Orthorhombic GaAl2PAs2 from first principles

The starting structure is that of AlAs (Fm-3m), with 1/3 of the As replaced by P and 1/3 of the Al replaced by Ga in one ordered arrangement.

The geometry is from r2SCAN (VASP, 450 eV cutoff) under symmetry constraints. Single-point runs followed with the hybrid HSE06 (VASP). Values from PBEsol (VASP) and the machine-learned potential PET-OMAD-S follow a separate relaxation.

Computing times, on virtual CPUs of a shared Intel Xeon server
Method | k-points | One run
r2SCAN (VASP) | 11×11×11 | 1.8 min on 4 CPUs
PBEsol (VASP) | 11×11×11 | 2.4 min on 1 CPU
v2-sregTM (VASP) | 11×11×11 | 2.7 min on 2 CPUs
r2SCAN+D3(BJ) (VASP) | 11×11×11 | 3.7 min on 2 CPUs
HSE06 (VASP) | 10×10×10 | 36 min on 16 CPUs
PET-OMAD-S | n/a | under 1 s on 1 CPU
One run is the wall time to compute the 6-atom cell from scratch, at fixed geometry with those k-points, plus any analysis of its bands, orbitals and charges, which differs between methods. HSE06 (VASP) takes its exact exchange from every second k-point along each axis.

The formation energy's elemental references include orthorhombic P. HSE06 tends to make a metal's bands too wide and its moments too large, so a GGA is often nearer to measurement. The density of states is a broadened average over interpolated bands, and can be 20% or more from the value at the Fermi level itself.

data_GaAl2PAs2
_symmetry_space_group_name_H-M 'Immm'
_symmetry_Int_Tables_number 71
_cell_length_a 3.628
_cell_length_b 5.194
_cell_length_c 11.292
_cell_angle_alpha 90
_cell_angle_beta 90
_cell_angle_gamma 90
loop_
_atom_site_label
_atom_site_fract_x
_atom_site_fract_y
_atom_site_fract_z
Al1 0.5 0 0.1538
P1 0 0 0
Ga1 0 0.5 0
As1 0 0 0.3261

At 0 K, PBEsol finds no imaginary vibration at the zone centre.

Formation energy (eV/atom): r2SCAN gives −0.206, PBEsol gives −0.197, PET-OMAD-S gives −0.199
Volume per atom (Å³): r2SCAN gives 17.73, PBEsol gives 17.60, PET-OMAD-S gives 17.53
Bulk modulus (GPa): PBEsol gives 92, PET-OMAD-S gives 93
Density of states at E_F (states/eV per atom): r2SCAN gives 0.38, HSE06 gives 0.31, PBEsol gives 0.41
Shear modulus (GPa): PBEsol gives 36, PET-OMAD-S gives 39
Debye temperature from elasticity (K): PBEsol gives 352, PET-OMAD-S gives 367
Highest phonon at Γ (cm⁻¹): PBEsol gives 286, PET-OMAD-S gives 288

It has no band gap in r2SCAN. It has none in HSE06 either.